Relaxed structures: CaF2

Superlattices of CaF2 and SrF2 were built with (001) interfaces. Each has n planes of Ca and then n of Sr, and n was varied. Each stands free: its atoms and lattice relaxed, so the two kinds of layer share one in-plane lattice. The two pure crystals are given unstrained, in the same structure.

CaF2 (Fm-3m), relaxed in HSE06 (our DFT code):
{"group": "Fm-3m", "cell": {"a": 5.468}, "sites": [["Ca", "4a", 0, 0, 0], ["F", "8c", 0.25, 0.25, 0.25]]}

CaF2 (Fm-3m), relaxed in r2SCAN+rVV10 (our DFT code):
{"group": "Fm-3m", "cell": {"a": 5.418}, "sites": [["Ca", "4a", 0, 0, 0], ["F", "8c", 0.25, 0.25, 0.25]]}

SrCaF4 (P4/mmm), 1 + 1 superlattice, relaxed in HSE06 (our DFT code):
{"group": "P4/mmm", "cell": {"a": 3.982, "c": 5.666}, "sites": [["Ca", "1d", 0.5, 0.5, 0.5], ["F", "4i", 0, 0.5, 0.2616], ["Sr", "1a", 0, 0, 0]]}

SrCaF4 (P4/mmm), 1 + 1 superlattice, relaxed in PBEsol (our DFT code):
{"group": "P4/mmm", "cell": {"a": 3.947, "c": 5.617}, "sites": [["Ca", "1d", 0.5, 0.5, 0.5], ["F", "4i", 0, 0.5, 0.262], ["Sr", "1a", 0, 0, 0]]}

SrCaF4 (P4/mmm), 1 + 1 superlattice, relaxed in LDA (ABINIT):
{"group": "P4/mmm", "cell": {"a": 3.875, "c": 5.523}, "sites": [["Ca", "1d", 0.5, 0.5, 0.5], ["F", "4i", 0, 0.5, 0.263], ["Sr", "1a", 0, 0, 0]]}

SrCaF4 (P4/mmm), 1 + 1 superlattice, relaxed in r2SCAN+rVV10 (our DFT code):
{"group": "P4/mmm", "cell": {"a": 3.946, "c": 5.623}, "sites": [["Ca", "1d", 0.5, 0.5, 0.5], ["F", "4i", 0, 0.5, 0.2626], ["Sr", "1a", 0, 0, 0]]}

SrCaF4 (P4/nmm), 2 + 2 superlattice, relaxed in HSE06 (our DFT code):
{"group": "P4/nmm", "origin": 2, "cell": {"a": 3.982, "c": 11.333}, "sites": [["Ca", "2c", 0.25, 0.25, 0.8814], ["F", "2a", 0.25, 0.75, 0], ["F", "2b", 0.25, 0.75, 0.5], ["F", "4f", 0.25, 0.75, 0.238], ["Sr", "2c", 0.25, 0.25, 0.3688]]}

SrCaF4 (P4/nmm), 2 + 2 superlattice, relaxed in PBEsol (our DFT code):
{"group": "P4/nmm", "origin": 2, "cell": {"a": 3.946, "c": 11.235}, "sites": [["Ca", "2c", 0.25, 0.25, 0.8815], ["F", "2a", 0.25, 0.75, 0], ["F", "2b", 0.25, 0.75, 0.5], ["F", "4f", 0.25, 0.75, 0.2377], ["Sr", "2c", 0.25, 0.25, 0.3687]]}

SrCaF4 (P4/nmm), 2 + 2 superlattice, relaxed in r2SCAN+rVV10 (our DFT code):
{"group": "P4/nmm", "origin": 2, "cell": {"a": 3.946, "c": 11.247}, "sites": [["Ca", "2c", 0.25, 0.25, 0.8818], ["F", "2a", 0.25, 0.75, 0], ["F", "2b", 0.25, 0.75, 0.5], ["F", "4f", 0.25, 0.75, 0.2372], ["Sr", "2c", 0.25, 0.25, 0.3684]]}

SrCaF4 (P4/mmm), 3 + 3 superlattice, relaxed in HSE06 (our DFT code):
{"group": "P4/mmm", "cell": {"a": 3.982, "c": 17.0}, "sites": [["Ca", "1a", 0, 0, 0], ["Ca", "2h", 0.5, 0.5, 0.1584], ["F", "4i", 0, 0.5, 0.0793], ["F", "4i", 0, 0.5, 0.238], ["F", "4i", 0, 0.5, 0.4126], ["Sr", "1d", 0.5, 0.5, 0.5], ["Sr", "2g", 0, 0, 0.3251]]}

SrCaF4 (P4/mmm), 3 + 3 superlattice, relaxed in PBEsol (our DFT code):
{"group": "P4/mmm", "cell": {"a": 3.946, "c": 16.854}, "sites": [["Ca", "1a", 0, 0, 0], ["Ca", "2h", 0.5, 0.5, 0.1582], ["F", "4i", 0, 0.5, 0.0792], ["F", "4i", 0, 0.5, 0.2377], ["F", "4i", 0, 0.5, 0.4125], ["Sr", "1d", 0.5, 0.5, 0.5], ["Sr", "2g", 0, 0, 0.325]]}

SrCaF4 (P4/mmm), 3 + 3 superlattice, relaxed in r2SCAN (our DFT code):
{"group": "P4/mmm", "cell": {"a": 3.963, "c": 16.94}, "sites": [["Ca", "1a", 0, 0, 0], ["Ca", "2h", 0.5, 0.5, 0.1579], ["F", "4i", 0, 0.5, 0.079], ["F", "4i", 0, 0.5, 0.2372], ["F", "4i", 0, 0.5, 0.4123], ["Sr", "1d", 0.5, 0.5, 0.5], ["Sr", "2g", 0, 0, 0.3246]]}

SrCaF4 (P4/mmm), 3 + 3 superlattice, relaxed in r2SCAN+rVV10 (our DFT code):
{"group": "P4/mmm", "cell": {"a": 3.946, "c": 16.872}, "sites": [["Ca", "1a", 0, 0, 0], ["Ca", "2h", 0.5, 0.5, 0.1578], ["F", "4i", 0, 0.5, 0.079], ["F", "4i", 0, 0.5, 0.2371], ["F", "4i", 0, 0.5, 0.4123], ["Sr", "1d", 0.5, 0.5, 0.5], ["Sr", "2g", 0, 0, 0.3246]]}

SrCaF4 (P4/nmm), 4 + 4 superlattice, relaxed in HSE06 (our DFT code):
{"group": "P4/nmm", "origin": 2, "cell": {"a": 3.981, "c": 22.668}, "sites": [["Ca", "2c", 0.25, 0.25, 0.0595], ["Ca", "2c", 0.25, 0.25, 0.8218], ["F", "2a", 0.25, 0.75, 0], ["F", "2b", 0.25, 0.75, 0.5], ["F", "4f", 0.25, 0.75, 0.1189], ["F", "4f", 0.25, 0.75, 0.2379], ["F", "4f", 0.25, 0.75, 0.3689], ["Sr", "2c", 0.25, 0.25, 0.3033], ["Sr", "2c", 0.25, 0.25, 0.5655]]}

SrCaF4 (P4/nmm), 4 + 4 superlattice, relaxed in PBEsol (our DFT code):
{"group": "P4/nmm", "origin": 2, "cell": {"a": 3.946, "c": 22.472}, "sites": [["Ca", "2c", 0.25, 0.25, 0.0594], ["Ca", "2c", 0.25, 0.25, 0.8219], ["F", "2a", 0.25, 0.75, 0], ["F", "2b", 0.25, 0.75, 0.5], ["F", "4f", 0.25, 0.75, 0.1188], ["F", "4f", 0.25, 0.75, 0.2377], ["F", "4f", 0.25, 0.75, 0.3688], ["Sr", "2c", 0.25, 0.25, 0.3031], ["Sr", "2c", 0.25, 0.25, 0.5656]]}

SrCaF4 (P4/nmm), 4 + 4 superlattice, relaxed in r2SCAN (our DFT code):
{"group": "P4/nmm", "origin": 2, "cell": {"a": 3.963, "c": 22.586}, "sites": [["Ca", "2c", 0.25, 0.25, 0.0593], ["Ca", "2c", 0.25, 0.25, 0.8223], ["F", "2a", 0.25, 0.75, 0], ["F", "2b", 0.25, 0.75, 0.5], ["F", "4f", 0.25, 0.75, 0.1185], ["F", "4f", 0.25, 0.75, 0.2372], ["F", "4f", 0.25, 0.75, 0.3685], ["Sr", "2c", 0.25, 0.25, 0.3027], ["Sr", "2c", 0.25, 0.25, 0.5657]]}

SrCaF4 (P4/nmm), 4 + 4 superlattice, relaxed in r2SCAN+rVV10 (our DFT code):
{"group": "P4/nmm", "origin": 2, "cell": {"a": 3.946, "c": 22.496}, "sites": [["Ca", "2c", 0.25, 0.25, 0.0593], ["Ca", "2c", 0.25, 0.25, 0.8224], ["F", "2a", 0.25, 0.75, 0], ["F", "2b", 0.25, 0.75, 0.5], ["F", "4f", 0.25, 0.75, 0.1185], ["F", "4f", 0.25, 0.75, 0.2371], ["F", "4f", 0.25, 0.75, 0.3685], ["Sr", "2c", 0.25, 0.25, 0.3027], ["Sr", "2c", 0.25, 0.25, 0.5657]]}

SrF2 (Fm-3m), relaxed in HSE06 (our DFT code):
{"group": "Fm-3m", "cell": {"a": 5.811}, "sites": [["F", "8c", 0.25, 0.25, 0.25], ["Sr", "4a", 0, 0, 0]]}

SrF2 (Fm-3m), relaxed in LDA (ABINIT):
{"group": "Fm-3m", "cell": {"a": 5.66}, "sites": [["F", "8c", 0.25, 0.25, 0.25], ["Sr", "4a", 0, 0, 0]]}

SrF2 (Fm-3m), relaxed in r2SCAN+rVV10 (our DFT code):
{"group": "Fm-3m", "cell": {"a": 5.765}, "sites": [["F", "8c", 0.25, 0.25, 0.25], ["Sr", "4a", 0, 0, 0]]}
